Relaxed structures: Pb2SeBr2

In Pb2SeBr2, a fraction x of the Se atoms was replaced by S. Every composition used one cell of 15 atoms with 3 of these sites, and the atoms and the lattice relaxed.

Pb2SeBr2 (started in R-3m), relaxed in rev-vdW-DF2 (Quantum ESPRESSO) (doubtful: it relaxed to a cell whose proportions differ from the given one's by over 8%):
{"group": "C2/m", "cell": {"a": 7.589, "b": 4.382, "c": 10.218, "beta": 104.34}, "sites": [["Br", "4i", 0.2157, 0, 0.6473], ["Pb", "4i", 0.1065, 0.5, 0.8195], ["Se", "2a", 0, 0, 0]]}

Pb6Se2SBr6 (C2/m), relaxed in rev-vdW-DF2 (Quantum ESPRESSO) (doubtful: it relaxed to a cell whose proportions differ from the given one's by over 8%):
{"group": "C2/m", "cell": {"a": 7.541, "b": 13.06, "c": 10.204, "beta": 104.26}, "sites": [["Br", "4i", 0.2216, 0, 0.6476], ["Br", "8j", 0.2134, 0.3306, 0.6486], ["Pb", "4i", 0.114, 0.5, 0.8225], ["Pb", "8j", 0.1043, 0.1633, 0.8225], ["S", "2a", 0, 0, 0], ["Se", "4g", 0, 0.3332, 0]]}

Pb6SeS2Br6 (C2/m), relaxed in rev-vdW-DF2 (Quantum ESPRESSO) (doubtful: it relaxed to a cell whose proportions differ from the given one's by over 8%):
{"group": "C2/m", "cell": {"a": 7.493, "b": 12.977, "c": 10.188, "beta": 104.19}, "sites": [["Br", "4i", 0.2113, 0.5, 0.6498], ["Br", "8j", 0.219, 0.1641, 0.6488], ["Pb", "4i", 0.1021, 0, 0.8254], ["Pb", "8j", 0.1117, 0.33, 0.8254], ["S", "4g", 0, 0.1666, 0], ["Se", "2b", 0, 0.5, 0]]}

Pb2SBr2 (R-3m), relaxed in rev-vdW-DF2 (Quantum ESPRESSO) (doubtful: it relaxed to a cell whose proportions differ from the given one's by over 8%):
{"group": "R-3m", "cell": {"a": 4.298, "c": 29.603}, "sites": [["Br", "6c", 0, 0, 0.2167], ["Pb", "6c", 0, 0, 0.3906], ["S", "3a", 0, 0, 0]]}
